Relaxed structures: BaMg2Sb2

In BaMg2Sb2, one Mg atom in 18 was replaced by Li, Al or Ca. All runs used one cell of 45 atoms, in which the atoms and the lattice relaxed.

BaMg2Sb2 (I4/mmm), relaxed in SOGGA (VASP):
{"group": "I4/mmm", "cell": {"a": 4.525, "c": 14.395}, "sites": [["Ba", "2a", 0, 0, 0], ["Mg", "4d", 0, 0.5, 0.25], ["Sb", "4e", 0, 0, 0.3733]]}

Li substituting for Mg in BaMg2Sb2 (I4/mmm), 1 in 18, relaxed in r2SCAN (our DFT code):
{"group": "I-4m2", "cell": {"a": 13.766, "c": 14.614}, "sites": [["Ba", "2b", 0, 0, 0.5], ["Ba", "8g", 0.1663, 0.1663, 0], ["Ba", "8i", 0, 0.3351, 0.4958], ["Li", "2c", 0, 0.5, 0.25], ["Mg", "2d", 0, 0.5, 0.75], ["Mg", "8h", 0.1632, 0.3368, 0.25], ["Mg", "8h", 0.1675, 0.3325, 0.75], ["Mg", "8i", 0, 0.1661, 0.7492], ["Mg", "8i", 0, 0.168, 0.2474], ["Sb", "4e", 0, 0, 0.1316], ["Sb", "8i", 0, 0.3331, 0.8677], ["Sb", "8i", 0, 0.3332, 0.1299], ["Sb", "16j", 0.1659, 0.1673, 0.3679]]}

Li substituting for Mg in BaMg2Sb2 (I4/mmm), 1 in 18, relaxed in PBEsol (our DFT code):
{"group": "I-4m2", "cell": {"a": 13.644, "c": 14.285}, "sites": [["Ba", "2b", 0, 0, 0.5], ["Ba", "8g", 0.1664, 0.1664, 0], ["Ba", "8i", 0, 0.3345, 0.4965], ["Li", "2c", 0, 0.5, 0.25], ["Mg", "2d", 0, 0.5, 0.75], ["Mg", "8h", 0.1631, 0.3369, 0.25], ["Mg", "8h", 0.1675, 0.3325, 0.75], ["Mg", "8i", 0, 0.1661, 0.7493], ["Mg", "8i", 0, 0.1681, 0.2473], ["Sb", "4e", 0, 0, 0.1271], ["Sb", "8i", 0, 0.3331, 0.8725], ["Sb", "8i", 0, 0.3339, 0.1256], ["Sb", "16j", 0.166, 0.1673, 0.3724]]}

Li substituting for Mg in BaMg2Sb2 (I4/mmm), 1 in 18, relaxed in SOGGA (VASP):
{"group": "I-4m2", "cell": {"a": 13.645, "c": 14.075}, "sites": [["Ba", "2b", 0, 0, 0.5], ["Ba", "8g", 0.1664, 0.1664, 0], ["Ba", "8i", 0, 0.3344, 0.4973], ["Li", "2c", 0, 0.5, 0.25], ["Mg", "2d", 0, 0.5, 0.75], ["Mg", "8h", 0.1633, 0.3367, 0.25], ["Mg", "8h", 0.1674, 0.3326, 0.75], ["Mg", "8i", 0, 0.1663, 0.7493], ["Mg", "8i", 0, 0.1682, 0.2474], ["Sb", "4e", 0, 0, 0.1249], ["Sb", "8i", 0, 0.3331, 0.8747], ["Sb", "8i", 0, 0.3342, 0.1238], ["Sb", "16j", 0.166, 0.1673, 0.3746]]}

Al substituting for Mg in BaMg2Sb2 (I4/mmm), 1 in 18, relaxed in r2SCAN (our DFT code):
{"group": "I-4m2", "cell": {"a": 13.701, "c": 14.77}, "sites": [["Al", "2c", 0, 0.5, 0.25], ["Ba", "2b", 0, 0, 0.5], ["Ba", "8g", 0.1679, 0.1679, 0], ["Ba", "8i", 0, 0.3319, 0.5031], ["Mg", "2d", 0, 0.5, 0.75], ["Mg", "8h", 0.1666, 0.3334, 0.75], ["Mg", "8h", 0.1675, 0.3325, 0.25], ["Mg", "8i", 0, 0.1664, 0.7504], ["Mg", "8i", 0, 0.1669, 0.2504], ["Sb", "4e", 0, 0, 0.1315], ["Sb", "8i", 0, 0.3331, 0.8684], ["Sb", "8i", 0, 0.3411, 0.135], ["Sb", "16j", 0.1663, 0.167, 0.3676]]}

Al substituting for Mg in BaMg2Sb2 (I4/mmm), 1 in 18, relaxed in PBEsol (our DFT code):
{"group": "I-4m2", "cell": {"a": 13.575, "c": 14.45}, "sites": [["Al", "2c", 0, 0.5, 0.25], ["Ba", "2b", 0, 0, 0.5], ["Ba", "8g", 0.1677, 0.1677, 0], ["Ba", "8i", 0, 0.3318, 0.504], ["Mg", "2d", 0, 0.5, 0.75], ["Mg", "8h", 0.167, 0.333, 0.25], ["Mg", "8h", 0.1671, 0.3329, 0.75], ["Mg", "8i", 0, 0.166, 0.7499], ["Mg", "8i", 0, 0.1673, 0.2494], ["Sb", "4e", 0, 0, 0.127], ["Sb", "8i", 0, 0.3327, 0.8723], ["Sb", "8i", 0, 0.3418, 0.1299], ["Sb", "16j", 0.1657, 0.1674, 0.3718]]}

Al substituting for Mg in BaMg2Sb2 (I4/mmm), 1 in 18, relaxed in SOGGA (VASP):
{"group": "I-4m2", "cell": {"a": 13.549, "c": 14.337}, "sites": [["Al", "2c", 0, 0.5, 0.25], ["Ba", "2b", 0, 0, 0.5], ["Ba", "8g", 0.1679, 0.1679, 0], ["Ba", "8i", 0, 0.3317, 0.5044], ["Mg", "2d", 0, 0.5, 0.75], ["Mg", "8h", 0.1666, 0.3334, 0.25], ["Mg", "8h", 0.1673, 0.3327, 0.75], ["Mg", "8i", 0, 0.1657, 0.7497], ["Mg", "8i", 0, 0.1675, 0.2487], ["Sb", "4e", 0, 0, 0.1253], ["Sb", "8i", 0, 0.3325, 0.8736], ["Sb", "8i", 0, 0.3422, 0.1279], ["Sb", "16j", 0.1653, 0.1677, 0.3733]]}

Ca substituting for Mg in BaMg2Sb2 (I4/mmm), 1 in 18, relaxed in r2SCAN (our DFT code):
{"group": "I-4m2", "cell": {"a": 13.798, "c": 14.832}, "sites": [["Ba", "2b", 0, 0, 0.5], ["Ba", "8g", 0.1648, 0.1648, 0], ["Ba", "8i", 0, 0.3321, 0.5036], ["Ca", "2c", 0, 0.5, 0.25], ["Mg", "2d", 0, 0.5, 0.75], ["Mg", "8h", 0.1658, 0.3342, 0.75], ["Mg", "8h", 0.1697, 0.3303, 0.25], ["Mg", "8i", 0, 0.165, 0.2522], ["Mg", "8i", 0, 0.1673, 0.7505], ["Sb", "4e", 0, 0, 0.1341], ["Sb", "8i", 0, 0.3249, 0.1306], ["Sb", "8i", 0, 0.3341, 0.8675], ["Sb", "16j", 0.1655, 0.1679, 0.6322]]}

Ca substituting for Mg in BaMg2Sb2 (I4/mmm), 1 in 18, relaxed in PBEsol (our DFT code):
{"group": "I-4m2", "cell": {"a": 13.668, "c": 14.507}, "sites": [["Ba", "2b", 0, 0, 0.5], ["Ba", "8g", 0.1652, 0.1652, 0], ["Ba", "8i", 0, 0.3322, 0.5034], ["Ca", "2c", 0, 0.5, 0.25], ["Mg", "2d", 0, 0.5, 0.75], ["Mg", "8h", 0.1656, 0.3344, 0.75], ["Mg", "8h", 0.1697, 0.3303, 0.25], ["Mg", "8i", 0, 0.165, 0.2526], ["Mg", "8i", 0, 0.1675, 0.751], ["Sb", "4e", 0, 0, 0.1298], ["Sb", "8i", 0, 0.3253, 0.1269], ["Sb", "8i", 0, 0.3344, 0.8725], ["Sb", "16j", 0.1652, 0.1682, 0.6279]]}

Ca substituting for Mg in BaMg2Sb2 (I4/mmm), 1 in 18, relaxed in SOGGA (VASP):
{"group": "I-4m2", "cell": {"a": 13.645, "c": 14.391}, "sites": [["Ba", "2b", 0, 0, 0.5], ["Ba", "8g", 0.1651, 0.1651, 0], ["Ba", "8i", 0, 0.3322, 0.5031], ["Ca", "2c", 0, 0.5, 0.25], ["Mg", "2d", 0, 0.5, 0.75], ["Mg", "8h", 0.1655, 0.3345, 0.75], ["Mg", "8h", 0.1698, 0.3302, 0.25], ["Mg", "8i", 0, 0.165, 0.253], ["Mg", "8i", 0, 0.1677, 0.7511], ["Sb", "4e", 0, 0, 0.1283], ["Sb", "8i", 0, 0.3252, 0.1256], ["Sb", "8i", 0, 0.3346, 0.8745], ["Sb", "16j", 0.1651, 0.1685, 0.6263]]}
